Ag2In2Si (Cm)

Ag2In2Si was derived from Ag2In2Sn (Cm; itself made from In by substitution) by replacing Sn by Si.

Method
Structure relaxed by PBEsol in the program Quantum ESPRESSO. Relaxed separately: the machine-learned potential PET-OMAD-S.

Computing times, on virtual CPUs of a shared server
Method | k-points | One run
PBEsol (Quantum ESPRESSO) | 10×10×7 | 5.9 min on 16 CPUs
PET-OMAD-S | n/a | under 1 s on 1 CPU
One run is the wall time to compute the 5-atom cell from scratch, at fixed geometry with those k-points, plus any analysis of its bands, orbitals and charges, which differs between methods.

A machine-learned potential finds that this structure, once disturbed, distorts and gains at least 36 meV per atom. The density of states is a broadened average over interpolated bands, and can be 20% or more from the value at the Fermi level itself. A review of the runs doubts the density of states, as the k-mesh, or the interpolation on it, may be too coarse.

Structure
The crystal is monoclinic (Cm). Its primitive cell in extended XYZ format, in Å:
5
Lattice="5.1369 -2.0568 0.1507 5.1369 2.0568 0.1507 -4.8248 0 4.4671" pbc="T T T"
Ag -4.633 0 4.451
Ag 6.298 0 2.009
In 3.077 0 1.008
In -0.755 0 2.742
Si 2.086 0 3.795

Properties
Formation energy (eV/atom): PBEsol gives 0.171, PET-OMAD-S gives 0.164
Volume per atom (Å³): PBEsol gives 19.48, PET-OMAD-S gives 19.65
Density of states at E_F (states/eV per atom): PBEsol gives 0.37

It has no band gap in PBEsol.

Stability
At 0 K, PET-OMAD-S finds almost no stiffness against one strain. In PBEsol it is unstable against its elements.